Relaxed structures: Ba2SrWO6

In Ba2SrWO6, every Ba atom was replaced by Ca or Cd. Each began in the structure of Ba2SrWO6, and the atoms and the lattice relaxed within its symmetry.

Ba2SrWO6 (C2/m), relaxed in r2SCAN (our DFT code):
{"group": "C2/m", "cell": {"a": 10.442, "b": 6.035, "c": 6.138, "beta": 125.01}, "sites": [["Ba", "4i", 0.2477, 0, 0.7406], ["O", "4i", 0.2184, 0.5, 0.791], ["O", "8j", 0.0405, 0.2748, 0.3234], ["Sr", "2a", 0, 0, 0], ["W", "2d", 0, 0.5, 0.5]]}

Ba2SrWO6 (C2/m), relaxed in AM05 (Quantum ESPRESSO):
{"group": "C2/m", "cell": {"a": 10.418, "b": 6.027, "c": 6.134, "beta": 124.85}, "sites": [["Ba", "4i", 0.2472, 0, 0.7385], ["O", "4i", 0.2187, 0.5, 0.7945], ["O", "8j", 0.0428, 0.2736, 0.3251], ["Sr", "2a", 0, 0, 0], ["W", "2d", 0, 0.5, 0.5]]}

Ba2SrWO6 (C2/m), relaxed in SCAN+rVV10 (VASP):
{"group": "C2/m", "cell": {"a": 10.415, "b": 6.013, "c": 6.13, "beta": 125.08}, "sites": [["Ba", "4i", 0.2477, 0, 0.7411], ["O", "4i", 0.219, 0.5, 0.7934], ["O", "8j", 0.0413, 0.274, 0.3241], ["Sr", "2a", 0, 0, 0], ["W", "2d", 0, 0.5, 0.5]]}

Ba2SrWO6 (C2/m), relaxed in r2SCAN+D3(BJ) (our DFT code):
{"group": "C2/m", "cell": {"a": 10.411, "b": 6.014, "c": 6.123, "beta": 125.06}, "sites": [["Ba", "4i", 0.2478, 0, 0.7413], ["O", "4i", 0.2189, 0.5, 0.7918], ["O", "8j", 0.0405, 0.2744, 0.3232], ["Sr", "2a", 0, 0, 0], ["W", "2d", 0, 0.5, 0.5]]}

Ca2SrWO6 (C2/m), relaxed in PBEsol (our DFT code):
{"group": "C2/m", "cell": {"a": 9.839, "b": 5.806, "c": 5.725, "beta": 122.17}, "sites": [["Ca", "4i", 0.2467, 0, 0.7068], ["O", "4i", 0.2037, 0.5, 0.8492], ["O", "8j", 0.082, 0.2686, 0.3658], ["Sr", "2a", 0, 0, 0], ["W", "2d", 0, 0.5, 0.5]]}

Ca2SrWO6 (C2/m), relaxed in SCAN+rVV10 (VASP):
{"group": "C2/m", "cell": {"a": 9.858, "b": 5.815, "c": 5.764, "beta": 122.35}, "sites": [["Ca", "4i", 0.246, 0, 0.7099], ["O", "4i", 0.2048, 0.5, 0.8475], ["O", "8j", 0.0808, 0.269, 0.3656], ["Sr", "2a", 0, 0, 0], ["W", "2d", 0, 0.5, 0.5]]}

Ca2SrWO6 (C2/m), relaxed in r2SCAN+D3(BJ) (our DFT code):
{"group": "C2/m", "cell": {"a": 9.843, "b": 5.801, "c": 5.743, "beta": 122.18}, "sites": [["Ca", "4i", 0.2458, 0, 0.7084], ["O", "4i", 0.2038, 0.5, 0.8475], ["O", "8j", 0.0812, 0.2689, 0.3658], ["Sr", "2a", 0, 0, 0], ["W", "2d", 0, 0.5, 0.5]]}

Ca2SrWO6 (C2/m), relaxed in HSE06 (our DFT code):
{"group": "C2/m", "cell": {"a": 9.91, "b": 5.838, "c": 5.734, "beta": 122.23}, "sites": [["Ca", "4i", 0.247, 0, 0.7071], ["O", "4i", 0.2016, 0.5, 0.8462], ["O", "8j", 0.0806, 0.2705, 0.3659], ["Sr", "2a", 0, 0, 0], ["W", "2d", 0, 0.5, 0.5]]}

Cd2SrWO6 (C2/m), relaxed in PBEsol (our DFT code):
{"group": "C2/m", "cell": {"a": 9.926, "b": 5.902, "c": 5.614, "beta": 123.67}, "sites": [["Cd", "4i", 0.248, 0, 0.7058], ["O", "4i", 0.2019, 0.5, 0.8728], ["O", "8j", 0.0863, 0.2699, 0.3776], ["Sr", "2a", 0, 0, 0], ["W", "2d", 0, 0.5, 0.5]]}

Cd2SrWO6 (C2/m), relaxed in AM05 (Quantum ESPRESSO):
{"group": "C2/m", "cell": {"a": 9.976, "b": 5.928, "c": 5.63, "beta": 123.64}, "sites": [["Cd", "4i", 0.2482, 0, 0.7056], ["O", "4i", 0.2015, 0.5, 0.8723], ["O", "8j", 0.086, 0.2699, 0.3772], ["Sr", "2a", 0, 0, 0], ["W", "2d", 0, 0.5, 0.5]]}

Cd2SrWO6 (C2/m), relaxed in SCAN+rVV10 (VASP):
{"group": "C2/m", "cell": {"a": 9.923, "b": 5.897, "c": 5.646, "beta": 123.69}, "sites": [["Cd", "4i", 0.2478, 0, 0.708], ["O", "4i", 0.2031, 0.5, 0.8706], ["O", "8j", 0.0858, 0.2704, 0.3772], ["Sr", "2a", 0, 0, 0], ["W", "2d", 0, 0.5, 0.5]]}

Cd2SrWO6 (C2/m), relaxed in r2SCAN+D3(BJ) (our DFT code):
{"group": "C2/m", "cell": {"a": 9.912, "b": 5.887, "c": 5.63, "beta": 123.61}, "sites": [["Cd", "4i", 0.2475, 0, 0.7074], ["O", "4i", 0.2024, 0.5, 0.8707], ["O", "8j", 0.0859, 0.2704, 0.3772], ["Sr", "2a", 0, 0, 0], ["W", "2d", 0, 0.5, 0.5]]}

Cd2SrWO6 (C2/m), relaxed in HSE06 (our DFT code):
{"group": "C2/m", "cell": {"a": 9.999, "b": 5.911, "c": 5.618, "beta": 123.47}, "sites": [["Cd", "4i", 0.2485, 0, 0.7051], ["O", "4i", 0.1981, 0.5, 0.8694], ["O", "8j", 0.086, 0.2712, 0.3788], ["Sr", "2a", 0, 0, 0], ["W", "2d", 0, 0.5, 0.5]]}
